Computed properties of CdSnIBr3 (Cm)

CdSnIBr3 was modelled from PbSnCl4 (C2/m; itself made from PbI2 by substitution) by replacing Pb by Cd, then replacing Cl by Br, then replacing 25% of the Br by I in an ordered pattern.

How was it computed?
Structure relaxed by rev-vdW-DF2 in the program VASP. Also run on that structure: the hybrid HSE06@PBE (GPAW) and LDA (GPAW).

Computing times, on virtual CPUs of a shared server
Method | k-points | One run
rev-vdW-DF2 (VASP) | 6×6×3 | not given
LDA (GPAW) | 6×6×3 | 2.7 min on 2 CPUs
HSE06@PBE (GPAW) | 4×4×2 | 3.1 min on 2 CPUs
One run is the wall time to compute the 6-atom cell from scratch, at fixed geometry with those k-points, plus any analysis of its bands, orbitals and charges, which differs between methods.

The HSE06@PBE k-mesh misses a band edge, which was reached by a step of 0.08 eV along the rev-vdW-DF2 bands. Spin-orbit coupling is left out of the properties listed below, though the crystal holds I. The formation energy's elemental references include the Br2 molecule and the I2 molecule.

Where are the atoms?
The crystal is monoclinic (Cm). Its primitive cell in POSCAR format:
CdSnIBr3
1.0
6.5557 -2.0935 -0.0587
6.5557 2.0935 -0.0587
-1.3262 0 7.2818
I Br Sn Cd
1 3 1 1
Direct
0.8582 0.8582 0.6375
0.6232 0.6232 0.8989
0.3798 0.3798 0.1242
0.1313 0.1313 0.3438
0.5082 0.5082 0.497
0.9993 0.9993 0.9986

What is known of its stability?
Its rev-vdW-DF2 energy of mixing from CdSnBr4 and CdSnI4 in the C2/m structure is +3 meV/atom.

What does the calculation predict?
Property | Method and value
Band gap (eV) | rev-vdW-DF2 gives 1.96, HSE06@PBE gives 2.76, LDA gives 1.87
Formation energy (eV/atom) | rev-vdW-DF2 gives −0.986
Volume per atom (Å³) | rev-vdW-DF2 gives 33.26
Harmonic-mean electron mass (m_e) | LDA gives 0.536
Harmonic-mean hole mass (m_e) | LDA gives 1.11

In rev-vdW-DF2 the gap is indirect; the valence edge is mainly Br p, I p and Sn s; the conduction edge is mainly Cd s and Br p.